Trigonal CuHfN2 from first principles

The starting structure is that of ZnZrN2 (P3m1), with Zr replaced by Hf and Zn replaced by Cu.

VASP relaxed the cell in PBE, with PBE PAW potentials (N, Cu, Hf_pv), a 520 eV cutoff, Gaussian smearing of 0.1 eV. A copy was also relaxed with the machine-learned potential PET-MAD-S 1.6 and LDA (Quantum ESPRESSO).

Computing times, on virtual CPUs of a shared server
Method | k-points | One run
PBE (VASP) | 14×14×7 | not given
LDA (Quantum ESPRESSO) | 14×14×7 | 93 s on 8 CPUs
rSCAN (Quantum ESPRESSO) | 14×14×7 | 9.8 min on 6 CPUs
PET-MAD-S 1.6 | n/a | under 1 s on 1 CPU
One run is the wall time to compute the 4-atom cell from scratch, at fixed geometry with those k-points, plus any analysis of its bands, orbitals and charges, which differs between methods.

The Fermi velocity is from interpolated bands, which at times puts it 10 to 20% too low. The density of states is a broadened average over interpolated bands, and can be 20% or more from the value at the Fermi level itself. The k-mesh alone can make changes of about 3% in the density of states, so its trend here is hardly resolved.

data_CuHfN2
_symmetry_space_group_name_H-M 'P3m1'
_symmetry_Int_Tables_number 156
_cell_length_a 3.252
_cell_length_b 3.252
_cell_length_c 5.201
_cell_angle_alpha 90
_cell_angle_beta 90
_cell_angle_gamma 120
loop_
_atom_site_label
_atom_site_fract_x
_atom_site_fract_y
_atom_site_fract_z
N1 0.6667 0.3333 0.2614
N2 0 0 0.8173
Cu1 0 0 0.4446
Hf1 0.3333 0.6667 0.0067

Property | Method and value
Formation energy (eV/atom) | PBE gives −0.621, PET-MAD-S 1.6 gives −0.818, LDA gives −0.916
Volume per atom (Å³) | PBE gives 11.91, PET-MAD-S 1.6 gives 11.52, LDA gives 11.18
Bulk modulus (GPa) | PET-MAD-S 1.6 gives 209
Density of states at E_F (states/eV per atom) | PBE gives 0.88, LDA gives 0.82
Shear modulus (GPa) | PET-MAD-S 1.6 gives 69
Debye temperature from elasticity (K) | PET-MAD-S 1.6 gives 396
Highest phonon at Γ (cm⁻¹) | PET-MAD-S 1.6 gives 706
Mean Fermi velocity (10⁵ m/s) | PBE gives 2.4, LDA gives 2.6

It has no band gap in PBE, and the states at the Fermi level are mainly Cu d and N p.

At 0 K, local-orbital PBE in the program SIESTA finds no imaginary vibration at the zone centre.